Trigonal SrSnTeO6 from first principles

The starting structure is a calculated one, made by putting other elements into a structure from the Materials Project or the Crystallography Open Database and relaxing it with the learned potential PET-OMat.

r2SCAN: meta-GGA DFT (our DFT code), gave the structure
HSE06: hybrid DFT (our DFT code), relaxed for itself
PBEsol: plane-wave DFT (our DFT code), relaxed for itself

Computing times, on virtual CPUs of a shared AMD EPYC server
Method | k-points | One run
r2SCAN (our DFT code) | 5×5×5 | 33 s on 1 CPU
PBEsol (our DFT code) | 5×5×5 | 19 s on 1 CPU
r2SCAN (our DFT code, second run) | 5×5×5 | 68 s on 1 CPU
PBE0-1/3 (our DFT code) | 3×3×3 | 57 s on 1 CPU
HSE06 (our DFT code) | 3×3×3 | 53 s on 1 CPU
RPA@r2SCAN (VASP) | n/a | not given
One run is the wall time to compute the 9-atom cell from scratch, at fixed geometry with those k-points, plus any analysis of its bands, orbitals and charges, which differs between methods. Semilocal runs correct the energies, forces and stresses of PBE0-1/3 (our DFT code) and HSE06 (our DFT code) for a coarse k-mesh, and a single run's time leaves them out. The RPA's time for a cell covers about twenty starts of its program, on the primitive cell and several k-meshes, which count as one run.

Spin-orbit coupling is left out of the properties listed below, though the crystal holds Te. The HSE06 k-mesh is coarse, which can put its gap about 0.05 eV off.

The crystal is trigonal (P312). Its primitive cell in POSCAR format:
SrSnTeO6
1.0
5.3188 0 0
-2.6594 4.6062 0
0 0 5.3663
O Sr Sn Te
6 1 1 1
Direct
0.3847 0.0186 0.705
0.9814 0.3662 0.705
0.6338 0.6153 0.705
0.9814 0.6153 0.295
0.6338 0.0186 0.295
0.3847 0.3662 0.295
0 0 0
0.3333 0.6667 0.5
0.6667 0.3333 0.5

Sr has 6 O at 2.55 Å; Sn has 6 O at 2.07 Å; Te has 6 O at 1.94 Å.

At 0 K, r2SCAN finds no imaginary vibration at the zone centre. The RPA's numerical error is about 5 meV per atom in a crystal with a clear gap and 15 in one without, or at times three times that, so it doesn't resolve smaller differences. In RPA@r2SCAN (VASP), at the r2SCAN geometry, this crystal's formation energy from the elements is −2.015 eV/atom.

Property | r2SCAN | HSE06 | PBEsol
Band gap (eV) | 3.48 | 4.69 | 2.74
Formation energy (eV/atom) | −1.961 | −1.807 | −1.855
Volume per atom (Å³) | 14.61 | 14.59 | 14.58
Mean static permittivity | 8.7 | n/a | 9.5
Bulk modulus (GPa) | n/a | 99 | 95
Harmonic-mean electron mass (m_e) | 0.433 | 0.419 | 0.421

In r2SCAN the gap is indirect; the valence edge is mainly O p. PBE0-1/3 typically makes a semiconductor's gap 1.1 eV too wide. The hybrid PBE0-1/3 in our DFT code disagrees on the band gap, giving 6.42 eV. VdW-DF2 in the program VASP disagrees on the volume per atom, giving 15.67 Å³.